Relaxed structures: MgTiCu4

One point defect at a time was put into MgTiCu4: Mg vacancy; Ti vacancy; Cu vacancy. The perfect cell has 24 atoms. Its lattice was held, and the atoms relaxed.

A neutral Mg vacancy in MgTiCu4 (F-43m), 24-atom cell, relaxed in r2SCAN:
{"group": "P-43m", "cell": {"a": 6.874}, "sites": [["Cu", "4e", 0.3759, 0.3759, 0.3759], ["Cu", "12i", 0.1269, 0.1269, 0.3771], ["Mg", "3c", 0, 0.5, 0.5], ["Ti", "4e", 0.2222, 0.2222, 0.7778]]}

A neutral Mg vacancy in MgTiCu4 (F-43m), 24-atom cell, relaxed in PBEsol:
{"group": "P-43m", "cell": {"a": 6.845}, "sites": [["Cu", "4e", 0.3758, 0.3758, 0.3758], ["Cu", "12i", 0.1267, 0.1267, 0.3768], ["Mg", "3c", 0, 0.5, 0.5], ["Ti", "4e", 0.2227, 0.2227, 0.7773]]}

A neutral Ti vacancy in MgTiCu4 (F-43m), 24-atom cell, relaxed in r2SCAN:
{"group": "P-43m", "cell": {"a": 6.874}, "sites": [["Cu", "4e", 0.1229, 0.1229, 0.1229], ["Cu", "12i", 0.1147, 0.3687, 0.3687], ["Mg", "4e", 0.2696, 0.2696, 0.7304], ["Ti", "3d", 0, 0, 0.5]]}

A neutral Ti vacancy in MgTiCu4 (F-43m), 24-atom cell, relaxed in PBEsol:
{"group": "P-43m", "cell": {"a": 6.845}, "sites": [["Cu", "4e", 0.1231, 0.1231, 0.1231], ["Cu", "12i", 0.115, 0.3689, 0.3689], ["Mg", "4e", 0.2701, 0.2701, 0.7299], ["Ti", "3d", 0, 0, 0.5]]}

A neutral Cu vacancy in MgTiCu4 (F-43m), 24-atom cell, relaxed in r2SCAN:
{"group": "R3m", "cell": {"a": 9.722, "c": 11.906}, "sites": [["Cu", "9b", 0.0004, 0.5002, 0.6259], ["Cu", "9b", 0.0824, 0.1648, 0.7864], ["Cu", "9b", 0.1642, 0.0821, 0.4656], ["Cu", "18c", 0.0823, 0.4153, 0.7923], ["Mg", "3a", 0, 0, 0.0012], ["Mg", "9b", 0.0003, 0.5001, 0.9997], ["Ti", "3a", 0, 0, 0.2507], ["Ti", "9b", 0.1702, 0.3404, 0.5789]]}

A neutral Cu vacancy in MgTiCu4 (F-43m), 24-atom cell, relaxed in PBEsol:
{"group": "R3m", "cell": {"a": 9.68, "c": 11.855}, "sites": [["Cu", "9b", 0.0003, 0.5002, 0.6258], ["Cu", "9b", 0.0825, 0.165, 0.7862], ["Cu", "9b", 0.1642, 0.0821, 0.4656], ["Cu", "18c", 0.0822, 0.4153, 0.7922], ["Mg", "3a", 0, 0, 0.0013], ["Mg", "9b", 0.1669, 0.3337, 0.333], ["Ti", "3a", 0, 0, 0.2515], ["Ti", "9b", 0.1703, 0.3405, 0.5791]]}
